Relaxed structures: C4H16Cl4FeN2

Hydrostatic pressure was applied to C4H16Cl4FeN2. The atoms and the lattice relaxed at each pressure.

C4H16Cl4FeN2 (P21/c), spin-polarized, relaxed in r2SCAN+D3(BJ):
{"group": "P2_1/c", "cell": {"a": 7.716, "b": 11.102, "c": 15.422, "beta": 114.41}, "sites": [["C", "4e", 0.1483, 0.0225, 0.258], ["C", "4e", 0.2004, 0.0087, 0.8149], ["C", "4e", 0.2952, 0.0584, 0.5626], ["C", "4e", 0.4742, 0.2239, 0.6699], ["Cl", "4e", 0.0636, 0.732, 0.889], ["Cl", "4e", 0.0897, 0.7207, 0.1275], ["Cl", "4e", 0.2717, 0.0015, 0.0597], ["Cl", "4e", 0.4494, 0.2231, 0.4138], ["Fe", "4e", 0.2503, 0.704, 0.5427], ["H", "4e", 0.0003, 0.6042, 0.6553], ["H", "4e", 0.0312, 0.5347, 0.3845], ["H", "4e", 0.128, 0.1157, 0.2727], ["H", "4e", 0.16, 0.5344, 0.8175], ["H", "4e", 0.1787, 0.0416, 0.4938], ["H", "4e", 0.1882, 0.2229, 0.5783], ["H", "4e", 0.1924, 0.0728, 0.7602], ["H", "4e", 0.2132, 0.5825, 0.2928], ["H", "4e", 0.2653, 0.0162, 0.6186], ["H", "4e", 0.2732, 0.0143, 0.2428], ["H", "4e", 0.3181, 0.031, 0.8818], ["H", "4e", 0.3345, 0.2291, 0.523], ["H", "4e", 0.393, 0.6993, 0.834], ["H", "4e", 0.4274, 0.0233, 0.5637], ["H", "4e", 0.459, 0.1767, 0.7282], ["H", "4e", 0.4696, 0.1795, 0.1798], ["N", "4e", 0.0201, 0.0169, 0.8273], ["N", "4e", 0.3141, 0.1903, 0.579]]}

C4H16Cl4FeN2 (P21/c), spin-polarized, relaxed in rVV10:
{"group": "P2_1/c", "cell": {"a": 7.693, "b": 11.102, "c": 15.393, "beta": 114.13}, "sites": [["C", "4e", 0.1485, 0.0231, 0.2575], ["C", "4e", 0.2042, 0.0092, 0.8137], ["C", "4e", 0.2941, 0.0555, 0.5636], ["C", "4e", 0.4763, 0.2234, 0.6711], ["Cl", "4e", 0.0679, 0.7294, 0.8883], ["Cl", "4e", 0.0892, 0.7181, 0.1278], ["Cl", "4e", 0.2734, 0.0019, 0.0595], ["Cl", "4e", 0.4441, 0.223, 0.4113], ["Fe", "4e", 0.2522, 0.7049, 0.5429], ["H", "4e", 0.0019, 0.1072, 0.8435], ["H", "4e", 0.0354, 0.5318, 0.3861], ["H", "4e", 0.1279, 0.1172, 0.2713], ["H", "4e", 0.1623, 0.5331, 0.8185], ["H", "4e", 0.1773, 0.039, 0.4942], ["H", "4e", 0.1874, 0.2219, 0.5794], ["H", "4e", 0.1963, 0.0736, 0.7584], ["H", "4e", 0.2162, 0.5827, 0.2914], ["H", "4e", 0.2621, 0.0135, 0.6197], ["H", "4e", 0.2731, 0.0142, 0.2408], ["H", "4e", 0.3233, 0.0315, 0.8808], ["H", "4e", 0.3349, 0.2272, 0.5229], ["H", "4e", 0.3898, 0.6977, 0.8329], ["H", "4e", 0.4273, 0.0191, 0.5649], ["H", "4e", 0.4604, 0.1776, 0.7304], ["H", "4e", 0.4719, 0.1791, 0.1797], ["N", "4e", 0.0226, 0.0185, 0.8271], ["N", "4e", 0.3144, 0.1886, 0.5798]]}

C4H16Cl4FeN2 (P21/c), spin-polarized, relaxed in r2SCAN+rVV10:
{"group": "P2_1/c", "cell": {"a": 7.701, "b": 11.078, "c": 15.387, "beta": 114.56}, "sites": [["C", "4e", 0.1491, 0.0229, 0.2588], ["C", "4e", 0.2008, 0.0083, 0.8154], ["C", "4e", 0.2954, 0.0585, 0.5623], ["C", "4e", 0.4757, 0.2237, 0.6706], ["Cl", "4e", 0.063, 0.7319, 0.8883], ["Cl", "4e", 0.0891, 0.7205, 0.1272], ["Cl", "4e", 0.2708, 0.0026, 0.0599], ["Cl", "4e", 0.4493, 0.2238, 0.4137], ["Fe", "4e", 0.2496, 0.7034, 0.5425], ["H", "4e", 0.0007, 0.6041, 0.6553], ["H", "4e", 0.0302, 0.5353, 0.3844], ["H", "4e", 0.1283, 0.1162, 0.2736], ["H", "4e", 0.1608, 0.5345, 0.8184], ["H", "4e", 0.1781, 0.0419, 0.4931], ["H", "4e", 0.1883, 0.2232, 0.5785], ["H", "4e", 0.1935, 0.0729, 0.7607], ["H", "4e", 0.2134, 0.5831, 0.2929], ["H", "4e", 0.2656, 0.0158, 0.6184], ["H", "4e", 0.2748, 0.015, 0.2439], ["H", "4e", 0.3189, 0.0302, 0.8829], ["H", "4e", 0.3347, 0.23, 0.5231], ["H", "4e", 0.3912, 0.6995, 0.8337], ["H", "4e", 0.4281, 0.0234, 0.5633], ["H", "4e", 0.4611, 0.1755, 0.7289], ["H", "4e", 0.471, 0.1795, 0.1811], ["N", "4e", 0.0196, 0.0166, 0.8272], ["N", "4e", 0.3145, 0.1906, 0.5792]]}

C4H16Cl4FeN2 (P21/c), at 0.5 GPa, spin-polarized, relaxed in r2SCAN+D3(BJ):
{"group": "P2_1/c", "cell": {"a": 7.631, "b": 10.964, "c": 15.228, "beta": 115.03}, "sites": [["C", "4e", 0.1509, 0.0257, 0.2608], ["C", "4e", 0.2039, 0.0041, 0.8157], ["C", "4e", 0.3043, 0.0554, 0.5648], ["C", "4e", 0.4823, 0.2218, 0.6765], ["Cl", "4e", 0.0622, 0.7278, 0.8856], ["Cl", "4e", 0.085, 0.7189, 0.1251], ["Cl", "4e", 0.2706, 0.0047, 0.0617], ["Cl", "4e", 0.4472, 0.2269, 0.4159], ["Fe", "4e", 0.2477, 0.7027, 0.5412], ["H", "4e", 0.0003, 0.1066, 0.8406], ["H", "4e", 0.0291, 0.5315, 0.385], ["H", "4e", 0.1298, 0.1208, 0.2729], ["H", "4e", 0.1628, 0.5289, 0.8226], ["H", "4e", 0.1843, 0.0386, 0.4949], ["H", "4e", 0.1906, 0.2183, 0.5838], ["H", "4e", 0.1986, 0.0658, 0.7588], ["H", "4e", 0.2154, 0.5896, 0.296], ["H", "4e", 0.278, 0.0155, 0.2466], ["H", "4e", 0.279, 0.0091, 0.6215], ["H", "4e", 0.3227, 0.0282, 0.8839], ["H", "4e", 0.3355, 0.2309, 0.5272], ["H", "4e", 0.3832, 0.7017, 0.8289], ["H", "4e", 0.4386, 0.0236, 0.5643], ["H", "4e", 0.4723, 0.1696, 0.7349], ["H", "4e", 0.4734, 0.1815, 0.1891], ["N", "4e", 0.0198, 0.0169, 0.8256], ["N", "4e", 0.3187, 0.1884, 0.5837]]}

C4H16Cl4FeN2 (P21/c), at 0.5 GPa, spin-polarized, relaxed in rVV10:
{"group": "P2_1/c", "cell": {"a": 7.596, "b": 10.982, "c": 15.225, "beta": 114.42}, "sites": [["C", "4e", 0.1514, 0.0258, 0.2585], ["C", "4e", 0.2069, 0.0054, 0.8136], ["C", "4e", 0.3033, 0.0528, 0.5662], ["C", "4e", 0.4819, 0.2225, 0.6767], ["Cl", "4e", 0.0691, 0.7253, 0.8854], ["Cl", "4e", 0.0848, 0.7158, 0.1253], ["Cl", "4e", 0.2722, 0.0045, 0.0599], ["Cl", "4e", 0.4408, 0.226, 0.4127], ["Fe", "4e", 0.2505, 0.7041, 0.5414], ["H", "4e", 0.0027, 0.1105, 0.8394], ["H", "4e", 0.0348, 0.5268, 0.3874], ["H", "4e", 0.1309, 0.1222, 0.2687], ["H", "4e", 0.1652, 0.5264, 0.8223], ["H", "4e", 0.1837, 0.0356, 0.4961], ["H", "4e", 0.1881, 0.2174, 0.5844], ["H", "4e", 0.2003, 0.0667, 0.7556], ["H", "4e", 0.2177, 0.5891, 0.2941], ["H", "4e", 0.2754, 0.0072, 0.6231], ["H", "4e", 0.2778, 0.0135, 0.2424], ["H", "4e", 0.3277, 0.0301, 0.8811], ["H", "4e", 0.3353, 0.2288, 0.5266], ["H", "4e", 0.382, 0.7009, 0.8284], ["H", "4e", 0.439, 0.0198, 0.5661], ["H", "4e", 0.47, 0.1727, 0.7363], ["H", "4e", 0.4729, 0.1796, 0.1872], ["N", "4e", 0.0225, 0.0194, 0.8258], ["N", "4e", 0.3179, 0.1871, 0.5841]]}

C4H16Cl4FeN2 (P21/c), at 0.5 GPa, spin-polarized, relaxed in r2SCAN+rVV10:
{"group": "P2_1/c", "cell": {"a": 7.62, "b": 10.941, "c": 15.189, "beta": 115.11}, "sites": [["C", "4e", 0.1512, 0.0262, 0.2613], ["C", "4e", 0.2045, 0.0039, 0.816], ["C", "4e", 0.3044, 0.0549, 0.5648], ["C", "4e", 0.4834, 0.2213, 0.6771], ["Cl", "4e", 0.0623, 0.7278, 0.885], ["Cl", "4e", 0.0845, 0.7186, 0.1248], ["Cl", "4e", 0.2707, 0.0056, 0.0619], ["Cl", "4e", 0.4471, 0.2272, 0.416], ["Fe", "4e", 0.2474, 0.7022, 0.541], ["H", "4e", 0.0002, 0.107, 0.8403], ["H", "4e", 0.0288, 0.5313, 0.3852], ["H", "4e", 0.1298, 0.1217, 0.273], ["H", "4e", 0.163, 0.5282, 0.8235], ["H", "4e", 0.1834, 0.038, 0.4948], ["H", "4e", 0.1904, 0.218, 0.5845], ["H", "4e", 0.1996, 0.0657, 0.7589], ["H", "4e", 0.2161, 0.5902, 0.2963], ["H", "4e", 0.2789, 0.0158, 0.2472], ["H", "4e", 0.2802, 0.0081, 0.622], ["H", "4e", 0.3236, 0.0281, 0.8846], ["H", "4e", 0.3348, 0.2312, 0.5273], ["H", "4e", 0.3821, 0.7015, 0.8288], ["H", "4e", 0.4389, 0.0233, 0.5639], ["H", "4e", 0.4743, 0.1685, 0.7357], ["H", "4e", 0.4747, 0.1817, 0.1902], ["N", "4e", 0.0197, 0.0169, 0.8255], ["N", "4e", 0.3187, 0.1882, 0.5841]]}

C4H16Cl4FeN2 (P21/c), at 1 GPa, spin-polarized, relaxed in r2SCAN+D3(BJ):
{"group": "P2_1/c", "cell": {"a": 7.552, "b": 10.844, "c": 15.069, "beta": 115.33}, "sites": [["C", "4e", 0.1525, 0.0297, 0.2619], ["C", "4e", 0.2072, 0.5007, 0.3158], ["C", "4e", 0.3106, 0.0518, 0.5664], ["C", "4e", 0.4867, 0.2193, 0.6811], ["Cl", "4e", 0.0639, 0.7224, 0.8837], ["Cl", "4e", 0.0804, 0.7177, 0.123], ["Cl", "4e", 0.2694, 0.0076, 0.0625], ["Cl", "4e", 0.4444, 0.2306, 0.4173], ["Fe", "4e", 0.246, 0.7016, 0.54], ["H", "4e", 0.0018, 0.1087, 0.8362], ["H", "4e", 0.029, 0.5274, 0.3861], ["H", "4e", 0.1314, 0.127, 0.2702], ["H", "4e", 0.1645, 0.5207, 0.8264], ["H", "4e", 0.1877, 0.0345, 0.496], ["H", "4e", 0.1907, 0.2132, 0.5879], ["H", "4e", 0.2033, 0.0576, 0.7564], ["H", "4e", 0.2178, 0.5968, 0.2992], ["H", "4e", 0.2812, 0.0163, 0.2483], ["H", "4e", 0.2897, 0.0022, 0.6239], ["H", "4e", 0.3272, 0.0262, 0.8844], ["H", "4e", 0.3348, 0.2311, 0.5302], ["H", "4e", 0.3774, 0.7019, 0.8251], ["H", "4e", 0.4464, 0.0229, 0.5644], ["H", "4e", 0.4752, 0.1837, 0.1954], ["H", "4e", 0.4798, 0.164, 0.7398], ["N", "4e", 0.0205, 0.0167, 0.8242], ["N", "4e", 0.3208, 0.1857, 0.5871]]}

C4H16Cl4FeN2 (P21/c), at 1 GPa, spin-polarized, relaxed in rVV10:
{"group": "P2_1/c", "cell": {"a": 7.515, "b": 10.88, "c": 15.087, "beta": 114.7}, "sites": [["C", "4e", 0.1532, 0.0294, 0.2596], ["C", "4e", 0.2101, 0.0008, 0.8139], ["C", "4e", 0.31, 0.0496, 0.5672], ["C", "4e", 0.4851, 0.2203, 0.6809], ["Cl", "4e", 0.0706, 0.7204, 0.8836], ["Cl", "4e", 0.0809, 0.7148, 0.1234], ["Cl", "4e", 0.2699, 0.0076, 0.0603], ["Cl", "4e", 0.4385, 0.23, 0.4141], ["Fe", "4e", 0.2483, 0.7025, 0.5401], ["H", "4e", 0.0038, 0.1123, 0.8351], ["H", "4e", 0.0341, 0.5228, 0.3882], ["H", "4e", 0.133, 0.1276, 0.266], ["H", "4e", 0.1664, 0.5186, 0.8257], ["H", "4e", 0.1875, 0.2122, 0.5876], ["H", "4e", 0.188, 0.0318, 0.4965], ["H", "4e", 0.2055, 0.059, 0.7539], ["H", "4e", 0.2197, 0.5959, 0.2971], ["H", "4e", 0.2814, 0.0134, 0.2445], ["H", "4e", 0.286, 0.0006, 0.6246], ["H", "4e", 0.332, 0.0275, 0.8819], ["H", "4e", 0.3347, 0.2294, 0.5293], ["H", "4e", 0.3769, 0.7021, 0.8247], ["H", "4e", 0.4479, 0.0199, 0.5659], ["H", "4e", 0.4722, 0.1818, 0.1932], ["H", "4e", 0.4761, 0.167, 0.7404], ["N", "4e", 0.0229, 0.0192, 0.8244], ["N", "4e", 0.3197, 0.1846, 0.587]]}

C4H16Cl4FeN2 (P21/c), at 1 GPa, spin-polarized, relaxed in r2SCAN+rVV10:
{"group": "P2_1/c", "cell": {"a": 7.544, "b": 10.827, "c": 15.03, "beta": 115.43}, "sites": [["C", "4e", 0.1527, 0.0301, 0.2624], ["C", "4e", 0.208, 0.501, 0.3161], ["C", "4e", 0.3109, 0.0513, 0.5664], ["C", "4e", 0.4878, 0.2189, 0.6817], ["Cl", "4e", 0.0636, 0.7223, 0.883], ["Cl", "4e", 0.0799, 0.7174, 0.1226], ["Cl", "4e", 0.2694, 0.0086, 0.0628], ["Cl", "4e", 0.4446, 0.231, 0.4175], ["Fe", "4e", 0.2454, 0.7009, 0.5397], ["H", "4e", 0.002, 0.1092, 0.8357], ["H", "4e", 0.029, 0.5269, 0.3863], ["H", "4e", 0.1314, 0.1277, 0.2703], ["H", "4e", 0.1647, 0.5201, 0.8273], ["H", "4e", 0.1869, 0.0338, 0.4959], ["H", "4e", 0.1906, 0.2128, 0.5886], ["H", "4e", 0.2046, 0.0571, 0.7564], ["H", "4e", 0.2185, 0.5976, 0.2996], ["H", "4e", 0.2819, 0.0163, 0.249], ["H", "4e", 0.2914, 0.0012, 0.6244], ["H", "4e", 0.3283, 0.026, 0.8851], ["H", "4e", 0.334, 0.2314, 0.5303], ["H", "4e", 0.3764, 0.7018, 0.825], ["H", "4e", 0.4468, 0.0228, 0.5639], ["H", "4e", 0.4764, 0.184, 0.1965], ["H", "4e", 0.4818, 0.163, 0.7405], ["N", "4e", 0.0206, 0.0168, 0.824], ["N", "4e", 0.3208, 0.1854, 0.5874]]}

C4H16Cl4FeN2 (P21/c), at 1.5 GPa, spin-polarized, relaxed in r2SCAN+D3(BJ):
{"group": "P2_1/c", "cell": {"a": 7.492, "b": 10.742, "c": 14.93, "beta": 115.59}, "sites": [["C", "4e", 0.1537, 0.0338, 0.2627], ["C", "4e", 0.2098, 0.5047, 0.3162], ["C", "4e", 0.3163, 0.0487, 0.568], ["C", "4e", 0.4906, 0.2173, 0.6852], ["Cl", "4e", 0.0653, 0.717, 0.8822], ["Cl", "4e", 0.0762, 0.7167, 0.121], ["Cl", "4e", 0.2682, 0.0099, 0.0633], ["Cl", "4e", 0.443, 0.2337, 0.4189], ["Fe", "4e", 0.2441, 0.7008, 0.5389], ["H", "4e", 0.0024, 0.1101, 0.8321], ["H", "4e", 0.0289, 0.5239, 0.3869], ["H", "4e", 0.1324, 0.1326, 0.2675], ["H", "4e", 0.1657, 0.5128, 0.8296], ["H", "4e", 0.1905, 0.0306, 0.4974], ["H", "4e", 0.1911, 0.2087, 0.5916], ["H", "4e", 0.2072, 0.0505, 0.7547], ["H", "4e", 0.22, 0.6027, 0.3024], ["H", "4e", 0.2837, 0.0173, 0.25], ["H", "4e", 0.3006, 0.5036, 0.1265], ["H", "4e", 0.3306, 0.0246, 0.8851], ["H", "4e", 0.334, 0.2312, 0.5329], ["H", "4e", 0.3726, 0.7017, 0.8216], ["H", "4e", 0.4528, 0.0227, 0.5643], ["H", "4e", 0.4774, 0.1854, 0.2006], ["H", "4e", 0.4861, 0.1599, 0.7442], ["N", "4e", 0.0209, 0.0163, 0.823], ["N", "4e", 0.3228, 0.1833, 0.5902]]}

C4H16Cl4FeN2 (P21/c), at 1.5 GPa, spin-polarized, relaxed in rVV10:
{"group": "P2_1/c", "cell": {"a": 7.455, "b": 10.774, "c": 14.979, "beta": 114.89}, "sites": [["C", "4e", 0.1551, 0.0342, 0.2599], ["C", "4e", 0.2116, 0.5036, 0.314], ["C", "4e", 0.3153, 0.0469, 0.5686], ["C", "4e", 0.4876, 0.2182, 0.6852], ["Cl", "4e", 0.0736, 0.7143, 0.8829], ["Cl", "4e", 0.0764, 0.7148, 0.1215], ["Cl", "4e", 0.2691, 0.0102, 0.0608], ["Cl", "4e", 0.4367, 0.2333, 0.416], ["Fe", "4e", 0.2468, 0.7016, 0.5391], ["H", "4e", 0.0035, 0.1122, 0.8319], ["H", "4e", 0.0339, 0.5213, 0.389], ["H", "4e", 0.1349, 0.134, 0.2628], ["H", "4e", 0.168, 0.5097, 0.828], ["H", "4e", 0.1873, 0.2083, 0.5908], ["H", "4e", 0.1913, 0.0289, 0.4975], ["H", "4e", 0.2074, 0.0522, 0.7521], ["H", "4e", 0.221, 0.602, 0.2995], ["H", "4e", 0.2847, 0.0152, 0.2457], ["H", "4e", 0.2946, 0.5049, 0.1263], ["H", "4e", 0.3344, 0.0253, 0.8821], ["H", "4e", 0.335, 0.23, 0.5324], ["H", "4e", 0.3728, 0.7015, 0.8205], ["H", "4e", 0.4543, 0.0197, 0.5661], ["H", "4e", 0.4732, 0.1834, 0.1986], ["H", "4e", 0.4794, 0.1627, 0.7446], ["N", "4e", 0.0225, 0.0176, 0.8235], ["N", "4e", 0.3214, 0.1826, 0.59]]}

C4H16Cl4FeN2 (P21/c), at 1.5 GPa, spin-polarized, relaxed in r2SCAN+rVV10:
{"group": "P2_1/c", "cell": {"a": 7.488, "b": 10.725, "c": 14.897, "beta": 115.69}, "sites": [["C", "4e", 0.154, 0.0342, 0.2633], ["C", "4e", 0.2105, 0.5051, 0.3164], ["C", "4e", 0.3163, 0.0482, 0.5681], ["C", "4e", 0.4916, 0.2169, 0.6858], ["Cl", "4e", 0.065, 0.7168, 0.8816], ["Cl", "4e", 0.0756, 0.7166, 0.1206], ["Cl", "4e", 0.268, 0.0109, 0.0636], ["Cl", "4e", 0.4435, 0.2342, 0.4193], ["Fe", "4e", 0.2433, 0.7001, 0.5386], ["H", "4e", 0.0026, 0.1105, 0.8315], ["H", "4e", 0.0287, 0.5235, 0.387], ["H", "4e", 0.1326, 0.1334, 0.2677], ["H", "4e", 0.166, 0.512, 0.8306], ["H", "4e", 0.1895, 0.03, 0.4975], ["H", "4e", 0.1911, 0.2084, 0.5922], ["H", "4e", 0.2084, 0.05, 0.7547], ["H", "4e", 0.2205, 0.6035, 0.3027], ["H", "4e", 0.2844, 0.0174, 0.2507], ["H", "4e", 0.3017, 0.5044, 0.1271], ["H", "4e", 0.3314, 0.0243, 0.8857], ["H", "4e", 0.3333, 0.2313, 0.533], ["H", "4e", 0.3717, 0.7015, 0.8215], ["H", "4e", 0.4527, 0.0224, 0.5639], ["H", "4e", 0.4786, 0.1856, 0.2017], ["H", "4e", 0.488, 0.1589, 0.745], ["N", "4e", 0.0209, 0.0163, 0.8227], ["N", "4e", 0.3228, 0.183, 0.5905]]}

C4H16Cl4FeN2 (P21/c), at 2 GPa, spin-polarized, relaxed in r2SCAN+D3(BJ):
{"group": "P2_1/c", "cell": {"a": 7.438, "b": 10.649, "c": 14.812, "beta": 115.69}, "sites": [["C", "4e", 0.1546, 0.037, 0.2629], ["C", "4e", 0.212, 0.5081, 0.3163], ["C", "4e", 0.3211, 0.0466, 0.5696], ["C", "4e", 0.4928, 0.2163, 0.6885], ["Cl", "4e", 0.0674, 0.7117, 0.8812], ["Cl", "4e", 0.0729, 0.7155, 0.1195], ["Cl", "4e", 0.2669, 0.0117, 0.0634], ["Cl", "4e", 0.4416, 0.236, 0.4201], ["Fe", "4e", 0.2426, 0.7005, 0.5379], ["H", "4e", 0.0033, 0.1118, 0.8281], ["H", "4e", 0.0293, 0.5197, 0.3877], ["H", "4e", 0.1341, 0.1374, 0.2636], ["H", "4e", 0.1657, 0.5044, 0.8319], ["H", "4e", 0.191, 0.2054, 0.5943], ["H", "4e", 0.1932, 0.0275, 0.4989], ["H", "4e", 0.2105, 0.0439, 0.753], ["H", "4e", 0.2215, 0.6078, 0.3052], ["H", "4e", 0.2858, 0.0166, 0.2513], ["H", "4e", 0.3093, 0.5078, 0.1288], ["H", "4e", 0.3335, 0.0234, 0.8853], ["H", "4e", 0.3336, 0.2315, 0.535], ["H", "4e", 0.3693, 0.7016, 0.8184], ["H", "4e", 0.4582, 0.0229, 0.5645], ["H", "4e", 0.4784, 0.1858, 0.2044], ["H", "4e", 0.4891, 0.1577, 0.7478], ["N", "4e", 0.0214, 0.0165, 0.8219], ["N", "4e", 0.3242, 0.1818, 0.5926]]}

C4H16Cl4FeN2 (P21/c), at 2 GPa, spin-polarized, relaxed in rVV10:
{"group": "P2_1/c", "cell": {"a": 7.403, "b": 10.686, "c": 14.874, "beta": 115.02}, "sites": [["C", "4e", 0.1563, 0.0375, 0.2603], ["C", "4e", 0.2134, 0.5069, 0.3141], ["C", "4e", 0.3203, 0.045, 0.5696], ["C", "4e", 0.4897, 0.217, 0.6884], ["Cl", "4e", 0.0734, 0.7141, 0.1201], ["Cl", "4e", 0.0754, 0.7096, 0.882], ["Cl", "4e", 0.2676, 0.0124, 0.0609], ["Cl", "4e", 0.4358, 0.2359, 0.4173], ["Fe", "4e", 0.2451, 0.7007, 0.5381], ["H", "4e", 0.0037, 0.1132, 0.8283], ["H", "4e", 0.0336, 0.5183, 0.3894], ["H", "4e", 0.1364, 0.1385, 0.2597], ["H", "4e", 0.1684, 0.5021, 0.8302], ["H", "4e", 0.1871, 0.205, 0.5932], ["H", "4e", 0.1944, 0.0263, 0.4983], ["H", "4e", 0.2103, 0.0463, 0.7507], ["H", "4e", 0.2223, 0.6068, 0.3019], ["H", "4e", 0.2873, 0.0152, 0.2473], ["H", "4e", 0.3031, 0.5092, 0.1279], ["H", "4e", 0.3348, 0.2307, 0.5345], ["H", "4e", 0.3368, 0.0238, 0.8824], ["H", "4e", 0.3696, 0.7017, 0.8174], ["H", "4e", 0.4602, 0.0203, 0.5659], ["H", "4e", 0.4737, 0.1843, 0.2027], ["H", "4e", 0.4826, 0.1597, 0.7478], ["N", "4e", 0.0225, 0.0173, 0.8224], ["N", "4e", 0.3228, 0.1811, 0.5922]]}

C4H16Cl4FeN2 (P21/c), at 2 GPa, spin-polarized, relaxed in r2SCAN+rVV10:
{"group": "P2_1/c", "cell": {"a": 7.433, "b": 10.635, "c": 14.783, "beta": 115.79}, "sites": [["C", "4e", 0.155, 0.0376, 0.2633], ["C", "4e", 0.2126, 0.5086, 0.3165], ["C", "4e", 0.3212, 0.0461, 0.5697], ["C", "4e", 0.4938, 0.216, 0.6891], ["Cl", "4e", 0.0673, 0.7112, 0.8807], ["Cl", "4e", 0.0721, 0.7154, 0.1191], ["Cl", "4e", 0.2665, 0.0126, 0.0636], ["Cl", "4e", 0.442, 0.2366, 0.4204], ["Fe", "4e", 0.2418, 0.6998, 0.5376], ["H", "4e", 0.0034, 0.1121, 0.8273], ["H", "4e", 0.0289, 0.5191, 0.3878], ["H", "4e", 0.1345, 0.1382, 0.2634], ["H", "4e", 0.166, 0.5032, 0.8328], ["H", "4e", 0.1909, 0.2051, 0.5948], ["H", "4e", 0.1924, 0.0269, 0.4989], ["H", "4e", 0.2116, 0.0431, 0.7529], ["H", "4e", 0.2218, 0.6087, 0.3057], ["H", "4e", 0.2867, 0.0166, 0.252], ["H", "4e", 0.3106, 0.5085, 0.1293], ["H", "4e", 0.333, 0.2316, 0.5351], ["H", "4e", 0.3342, 0.0231, 0.8858], ["H", "4e", 0.3684, 0.7014, 0.8183], ["H", "4e", 0.4582, 0.0227, 0.5641], ["H", "4e", 0.4795, 0.1859, 0.2054], ["H", "4e", 0.4908, 0.1569, 0.7486], ["N", "4e", 0.0213, 0.0165, 0.8216], ["N", "4e", 0.3242, 0.1816, 0.5929]]}
